Relaxed structures: Ba2Ir2SnSi

In Ba2Ir2SnSi, one Sn atom in 4 was replaced by Ge, Sb or Bi. All runs used one cell of 24 atoms, in which the atoms and the lattice relaxed.

Ba2Ir2SnSi (P4mm), relaxed in PBEsol:
{"group": "P4mm", "cell": {"a": 4.268, "c": 8.724}, "sites": [["Ba", "1a", 0, 0, 0.3853], ["Ba", "1b", 0.5, 0.5, 0.0141], ["Ir", "2c", 0, 0.5, 0.7239], ["Si", "1a", 0, 0, 0.8491], ["Sn", "1b", 0.5, 0.5, 0.5431]]}

Ge substituting for Sn in Ba2Ir2SnSi (P4mm), 1 in 4, relaxed in PBEsol:
{"group": "I4mm", "cell": {"a": 8.451, "c": 18.26}, "sites": [["Ba", "2a", 0, 0, 0.4973], ["Ba", "2a", 0, 0, 0.9938], ["Ba", "4b", 0, 0.5, 0.4968], ["Ba", "8c", 0.2396, 0.2396, 0.3014], ["Ge", "2a", 0, 0, 0.214], ["Ir", "8d", 0, 0.2464, 0.1404], ["Ir", "8d", 0, 0.2483, 0.6397], ["Si", "8c", 0.25, 0.25, 0.5792], ["Sn", "2a", 0, 0, 0.7297], ["Sn", "4b", 0, 0.5, 0.2251]]}

Ge substituting for Sn in Ba2Ir2SnSi (P4mm), 1 in 4, relaxed in HSE06 (doubtful: it relaxed to a cell whose proportions differ from the given one's by over 8%):
{"group": "I4mm", "cell": {"a": 8.444, "c": 20.025}, "sites": [["Ba", "2a", 0, 0, 0.0021], ["Ba", "2a", 0, 0, 0.5036], ["Ba", "4b", 0, 0.5, 0.0038], ["Ba", "8c", 0.2404, 0.2404, 0.2944], ["Ge", "2a", 0, 0, 0.2073], ["Ir", "8d", 0, 0.2463, 0.1408], ["Ir", "8d", 0, 0.2489, 0.6397], ["Si", "8c", 0.25, 0.25, 0.5867], ["Sn", "2a", 0, 0, 0.7201], ["Sn", "4b", 0, 0.5, 0.217]]}

Ge substituting for Sn in Ba2Ir2SnSi (P4mm), 1 in 4, relaxed in HISS (doubtful: it relaxed to a cell whose proportions differ from the given one's by over 8%):
{"group": "I4mm", "cell": {"a": 8.423, "c": 20.161}, "sites": [["Ba", "2a", 0, 0, 0.0029], ["Ba", "2a", 0, 0, 0.5042], ["Ba", "4b", 0, 0.5, 0.0045], ["Ba", "8c", 0.2404, 0.2404, 0.2933], ["Ge", "2a", 0, 0, 0.2062], ["Ir", "8d", 0, 0.2463, 0.1409], ["Ir", "8d", 0, 0.2491, 0.6398], ["Si", "8c", 0.25, 0.25, 0.0881], ["Sn", "2a", 0, 0, 0.7187], ["Sn", "4b", 0, 0.5, 0.2159]]}

Sb substituting for Sn in Ba2Ir2SnSi (P4mm), 1 in 4, relaxed in PBEsol:
{"group": "I4mm", "cell": {"a": 8.43, "c": 19.189}, "sites": [["Ba", "2a", 0, 0, 0.4998], ["Ba", "2a", 0, 0, 0.9994], ["Ba", "4b", 0, 0.5, 0.4998], ["Ba", "8c", 0.2496, 0.2496, 0.3014], ["Ir", "8d", 0, 0.2488, 0.1389], ["Ir", "8d", 0, 0.2505, 0.6383], ["Sb", "2a", 0, 0, 0.2203], ["Si", "8c", 0.2499, 0.2499, 0.0809], ["Sn", "2a", 0, 0, 0.7212], ["Sn", "4b", 0, 0.5, 0.2215]]}

Sb substituting for Sn in Ba2Ir2SnSi (P4mm), 1 in 4, relaxed in HSE06:
{"group": "I4mm", "cell": {"a": 8.442, "c": 20.295}, "sites": [["Ba", "2a", 0, 0, 0.0033], ["Ba", "2a", 0, 0, 0.5033], ["Ba", "4b", 0, 0.5, 0.0032], ["Ba", "8c", 0.2497, 0.2497, 0.2977], ["Ir", "8d", 0, 0.2487, 0.1392], ["Ir", "8d", 0, 0.2508, 0.6383], ["Sb", "2a", 0, 0, 0.2149], ["Si", "8c", 0.25, 0.25, 0.086], ["Sn", "2a", 0, 0, 0.7156], ["Sn", "4b", 0, 0.5, 0.2165]]}

Sb substituting for Sn in Ba2Ir2SnSi (P4mm), 1 in 4, relaxed in HISS:
{"group": "I4mm", "cell": {"a": 8.423, "c": 20.364}, "sites": [["Ba", "2a", 0, 0, 0.0037], ["Ba", "2a", 0, 0, 0.5037], ["Ba", "4b", 0, 0.5, 0.0036], ["Ba", "8c", 0.2498, 0.2498, 0.2969], ["Ir", "8d", 0, 0.2487, 0.1393], ["Ir", "8d", 0, 0.2509, 0.6384], ["Sb", "2a", 0, 0, 0.2139], ["Si", "8c", 0.25, 0.25, 0.0871], ["Sn", "2a", 0, 0, 0.7146], ["Sn", "4b", 0, 0.5, 0.2156]]}

Bi substituting for Sn in Ba2Ir2SnSi (P4mm), 1 in 4, relaxed in PBEsol:
{"group": "I4mm", "cell": {"a": 8.455, "c": 19.15}, "sites": [["Ba", "2a", 0, 0, 0.4992], ["Ba", "2a", 0, 0, 0.9993], ["Ba", "4b", 0, 0.5, 0.0006], ["Ba", "8c", 0.2455, 0.2455, 0.8021], ["Bi", "2a", 0, 0, 0.2278], ["Ir", "8d", 0, 0.2483, 0.1378], ["Ir", "8d", 0, 0.2501, 0.6377], ["Si", "8c", 0.2498, 0.2498, 0.0806], ["Sn", "2a", 0, 0, 0.7198], ["Sn", "4b", 0, 0.5, 0.2205]]}

Bi substituting for Sn in Ba2Ir2SnSi (P4mm), 1 in 4, relaxed in HSE06:
{"group": "I4mm", "cell": {"a": 8.461, "c": 20.299}, "sites": [["Ba", "2a", 0, 0, 0.0034], ["Ba", "2a", 0, 0, 0.5031], ["Ba", "4b", 0, 0.5, 0.0038], ["Ba", "8c", 0.2458, 0.2458, 0.7985], ["Bi", "2a", 0, 0, 0.221], ["Ir", "8d", 0, 0.2489, 0.138], ["Ir", "8d", 0, 0.2506, 0.6378], ["Si", "8c", 0.2498, 0.2498, 0.0858], ["Sn", "2a", 0, 0, 0.7144], ["Sn", "4b", 0, 0.5, 0.2156]]}

Bi substituting for Sn in Ba2Ir2SnSi (P4mm), 1 in 4, relaxed in HISS:
{"group": "I4mm", "cell": {"a": 8.44, "c": 20.376}, "sites": [["Ba", "2a", 0, 0, 0.0038], ["Ba", "2a", 0, 0, 0.5035], ["Ba", "4b", 0, 0.5, 0.0042], ["Ba", "8c", 0.2458, 0.2458, 0.7977], ["Bi", "2a", 0, 0, 0.2199], ["Ir", "8d", 0, 0.249, 0.1381], ["Ir", "8d", 0, 0.2506, 0.6379], ["Si", "8c", 0.2499, 0.2499, 0.0869], ["Sn", "2a", 0, 0, 0.7135], ["Sn", "4b", 0, 0.5, 0.2147]]}
